Relaxed structures: In3AlAs4

Shear strain was applied to In3AlAs4 between [001] and [010]. The strain is the decrease of the right angle between them, in hundredths of a radian. Indices refer to the conventional cell of the ordered crystal (Cm). On the cubic axes of the simpler crystal in which Al and In aren't told apart, [001] is of the type <211> and [010] is of the type <110>. Only the atoms relaxed in the strained cells.

In3AlAs4 (Cm), +0.75% shear strain between [001] and [010], relaxed in LDA (GPAW):
8
Lattice="1.1994 -2.0882 6.8276 1.2151 2.0972 6.8276 -7.2427 -0.0272 0" pbc="T T T"
As -0.002 -0.003 0.031
In -4.794 -0.014 0.83
As -4.725 -0.021 3.43
Al -2.413 -0.008 4.259
As -2.411 -0.012 6.696
In -0.033 0.004 7.718
As -0.104 -0.004 10.325
In -4.832 -0.015 11.09

In3AlAs4 (Cm), +1.5% shear strain between [001] and [010], relaxed in LDA (GPAW):
8
Lattice="1.1916 -2.0837 6.8276 1.2229 2.1018 6.8276 -7.2427 -0.0543 0" pbc="T T T"
As -0.002 -0.006 0.031
In -4.794 -0.029 0.83
As -4.725 -0.041 3.43
Al -2.413 -0.016 4.259
As -2.411 -0.024 6.696
In -0.033 0.007 7.718
As -0.104 -0.007 10.325
In -4.832 -0.029 11.09

In3AlAs4 (Cm), +2.25% shear strain between [001] and [010], relaxed in LDA (GPAW):
8
Lattice="1.1837 -2.0791 6.8276 1.2308 2.1063 6.8276 -7.2427 -0.0815 0" pbc="T T T"
As -0.002 -0.009 0.031
In -4.794 -0.043 0.83
As -4.725 -0.062 3.43
Al -2.413 -0.023 4.259
As -2.411 -0.035 6.696
In -0.033 0.01 7.718
As -0.104 -0.011 10.325
In -4.832 -0.044 11.09
